Relaxed structures: SnSi6C7

Hydrostatic pressure was applied to SnSi6C7. The atoms and the lattice relaxed at each pressure.

SnSi6C7 (R3m), at 2 GPa, relaxed in PBE (VASP):
{"group": "R3m", "cell": {"a": 3.155, "c": 54.44}, "sites": [["C", "3a", 0, 0, 0.1602], ["C", "3a", 0, 0, 0.2516], ["C", "3a", 0, 0, 0.3899], ["C", "3a", 0, 0, 0.5386], ["C", "3a", 0, 0, 0.6771], ["C", "3a", 0, 0, 0.7691], ["C", "3a", 0, 0, 0.9644], ["Si", "3a", 0, 0, 0.1941], ["Si", "3a", 0, 0, 0.2863], ["Si", "3a", 0, 0, 0.4247], ["Si", "3a", 0, 0, 0.5735], ["Si", "3a", 0, 0, 0.7119], ["Si", "3a", 0, 0, 0.9991], ["Sn", "3a", 0, 0, 0.8095]]}

SnSi6C7 (R3m), at 4 GPa, relaxed in PBE (VASP):
{"group": "R3m", "cell": {"a": 3.144, "c": 54.27}, "sites": [["C", "3a", 0, 0, 0.1602], ["C", "3a", 0, 0, 0.2516], ["C", "3a", 0, 0, 0.3898], ["C", "3a", 0, 0, 0.5387], ["C", "3a", 0, 0, 0.6771], ["C", "3a", 0, 0, 0.7691], ["C", "3a", 0, 0, 0.9644], ["Si", "3a", 0, 0, 0.1941], ["Si", "3a", 0, 0, 0.2864], ["Si", "3a", 0, 0, 0.4247], ["Si", "3a", 0, 0, 0.5735], ["Si", "3a", 0, 0, 0.7119], ["Si", "3a", 0, 0, 0.9991], ["Sn", "3a", 0, 0, 0.8095]]}

SnSi6C7 (R3m), at 8 GPa, relaxed in PBE (VASP):
{"group": "R3m", "cell": {"a": 3.125, "c": 53.951}, "sites": [["C", "3a", 0, 0, 0.1602], ["C", "3a", 0, 0, 0.2516], ["C", "3a", 0, 0, 0.3898], ["C", "3a", 0, 0, 0.5387], ["C", "3a", 0, 0, 0.6771], ["C", "3a", 0, 0, 0.769], ["C", "3a", 0, 0, 0.9644], ["Si", "3a", 0, 0, 0.1941], ["Si", "3a", 0, 0, 0.2864], ["Si", "3a", 0, 0, 0.4247], ["Si", "3a", 0, 0, 0.5735], ["Si", "3a", 0, 0, 0.7119], ["Si", "3a", 0, 0, 0.9991], ["Sn", "3a", 0, 0, 0.8094]]}
